Mn2CuIn3 (P4/mmm)

Mn2CuIn3 was modelled from Mn2NiAl3 (P4/mmm) by replacing Al by In, then replacing Ni by Cu.

Method
r2SCAN: meta-GGA DFT (VASP), gave the structure
PBEsol: plane-wave DFT (VASP), relaxed for itself
MACE-MPA-0: machine-learned potential, relaxed for itself

Computing times, on virtual CPUs of a shared Intel Xeon server
Method | k-points | One run
r2SCAN (VASP) | 12×12×4 | not given
PBEsol (VASP) | 12×12×4 | not given
MACE-MPA-0 | n/a | under 1 s on 1 CPU
PBEsol+DMFT (w2dynamics) | 14×14×4 | 7.5 min on 8 CPUs
One run is the wall time to compute the 6-atom cell from scratch, at fixed geometry with those k-points, plus any analysis of its bands, orbitals and charges, which differs between methods. DMFT's k-points and times are for primitive cells, which can have fewer atoms, and one run covers its bands and all the iterations of its loop.

r2SCAN tends to overstate a metal's moments. The formation energy's elemental references include antiferromagnetic fcc Mn. The density of states is a broadened average over interpolated bands, and can be 20% or more from the value at the Fermi level itself. Bulk Mn2CuIn3 was computed with parallel spins. At its relaxed geometry under PBEsol, one antiparallel start ends about 190 meV per magnetic atom higher, and no other order was tried. That test may not hold for r2SCAN, which finds much larger moments.

Structure
The crystal is tetragonal, P4/mmm (No. 123), with a = 3.036 Å, c = 11.665 Å. Its sites are In 1d (1/2, 1/2, 1/2), 2h (1/2, 1/2, 0.1558); Mn 2g (0, 0, 0.3265); Cu 1a (0, 0, 0).

Properties
Property | Method and value
Formation energy (eV/atom) | r2SCAN gives 0.029, PBEsol gives 0.186, MACE-MPA-0 gives 0.169
Spin moment per atom (μB) | r2SCAN gives 1.24, PBEsol gives 1.01
Volume per atom (Å³) | r2SCAN gives 17.92, PBEsol gives 16.51, MACE-MPA-0 gives 17.84
Bulk modulus (GPa) | MACE-MPA-0 gives 66
Density of states at E_F (states/eV per atom) | r2SCAN gives 0.51, PBEsol gives 0.49

It has no band gap in r2SCAN, and the states at the Fermi level are mainly Mn d. Dynamical mean-field theory (PBEsol+DMFT in w2dynamics; U = 6 eV and J = 0.76 eV on Mn d) describes the paramagnet at 600 K. Such results depend on U and J. The paramagnet is a bad metal, in which d electrons of Mn scatter too strongly to form quasiparticles, so it has no mass enhancement. It has unscreened d moments of up to 3.5 μB.

Stability
At 0 K, MACE-MPA-0 finds a vibration that is very soft or unstable. In r2SCAN it is unstable against its elements.